Relaxed structures: TiSe2

One point defect at a time was put into a sheet of TiSe2: Ti vacancy; Se vacancy; Ti-on-Se antisite. The perfect cell has 36 atoms. Its lattice was held, and the atoms relaxed.

A sheet of TiSe2, relaxed in PBE (VASP):
36
Lattice="0 12.2555 0 -10.6136 -6.1278 0 0 0 16.1081" pbc="T T F"
Se -8.845 -5.106 6.504
Se -7.076 -2.043 6.504
Se -3.538 -2.043 6.504
Se -8.845 1.021 6.504
Se -5.307 1.021 6.504
Se -1.769 1.021 6.504
Se -7.076 4.085 6.504
Se -3.538 4.085 6.504
Se 0 4.085 6.504
Se -5.307 7.149 6.504
Se -1.769 7.149 6.504
Se 0 10.213 6.504
Ti -8.845 -3.064 8.054
Ti -5.307 -3.064 8.054
Ti -7.076 0 8.054
Ti -3.538 0 8.054
Ti 0 0 8.054
Ti -8.845 3.064 8.054
Ti -5.307 3.064 8.054
Ti -1.769 3.064 8.054
Ti -7.076 6.128 8.054
Ti -3.538 6.128 8.054
Ti 0 6.128 8.054
Ti -1.769 9.192 8.054
Se -7.076 -4.085 9.604
Se -8.845 -1.021 9.604
Se -5.307 -1.021 9.604
Se -1.769 -1.021 9.604
Se -7.076 2.043 9.604
Se -3.538 2.043 9.604
Se 0 2.043 9.604
Se -8.845 5.106 9.604
Se -5.307 5.106 9.604
Se -1.769 5.106 9.604
Se -3.538 8.17 9.604
Se 0 8.17 9.604

A neutral Ti vacancy in a sheet of TiSe2, 36-atom cell, relaxed in PBE (VASP):
35
Lattice="0 12.2555 0 -10.6136 -6.1278 0 0 0 16.1081" pbc="T T F"
Se -8.773 -5.065 6.512
Se -7.061 -2.043 6.498
Se -3.546 -2.047 6.493
Se -8.853 1.009 6.498
Se -5.314 1.035 6.498
Se -1.841 1.063 6.512
Se -7.067 4.08 6.493
Se -3.553 4.085 6.498
Se 0 4.095 6.493
Se -1.761 7.136 6.498
Se -5.3 7.162 6.498
Se 0 10.13 6.512
Ti -8.883 -3.13 8.054
Ti -5.307 -3.064 8.054
Ti -7.076 0 8.054
Ti -3.461 0 8.054
Ti -1.731 2.998 8.054
Ti -8.883 3.13 8.054
Ti -5.307 3.064 8.054
Ti -7.152 6.128 8.054
Ti -3.538 6.128 8.054
Ti 0 6.128 8.054
Ti -1.731 9.258 8.054
Se -7.067 -4.08 9.615
Se -1.841 -1.063 9.596
Se -8.853 -1.009 9.611
Se -5.314 -1.035 9.611
Se -7.061 2.043 9.611
Se -3.546 2.047 9.615
Se 0 2.126 9.596
Se -8.773 5.065 9.596
Se -5.3 5.093 9.611
Se -1.761 5.119 9.611
Se -3.553 8.171 9.611
Se 0 8.161 9.615

A neutral Se vacancy in a sheet of TiSe2, 36-atom cell, relaxed in PBE (VASP):
35
Lattice="0 12.2555 0 -10.6136 -6.1278 0 0 0 16.1081" pbc="T T F"
Se -6.915 -1.95 6.402
Se -3.698 4.178 6.402
Se 0 10.028 6.402
Se -8.834 0.998 6.534
Se -5.291 1.042 6.534
Se -7.101 4.088 6.534
Se -1.779 7.125 6.534
Se -5.322 7.17 6.534
Se -3.512 10.216 6.534
Se -8.905 -5.072 6.56
Se -1.709 1.056 6.56
Se 0 4.016 6.56
Ti -8.55 -2.894 7.844
Ti -2.064 3.234 7.844
Ti 0 11.915 7.844
Ti -3.46 0.045 8.087
Ti -6.966 0.071 8.102
Ti -8.838 2.933 8.102
Ti -5.424 3.123 8.102
Ti 0 6.038 8.087
Ti -7.153 6.172 8.087
Ti -3.648 6.199 8.102
Ti -1.776 9.061 8.102
Ti -5.19 9.251 8.102
Se -7.135 -4.011 9.577
Se -8.81 -1.11 9.577
Se -3.479 2.117 9.577
Se -1.804 5.018 9.577
Se -8.939 5.12 9.577
Se -1.675 11.248 9.577
Se -5.237 -0.981 9.654
Se -7.076 2.043 9.702
Se -5.377 5.147 9.654
Se 0 8.089 9.654
Se -3.538 8.17 9.702
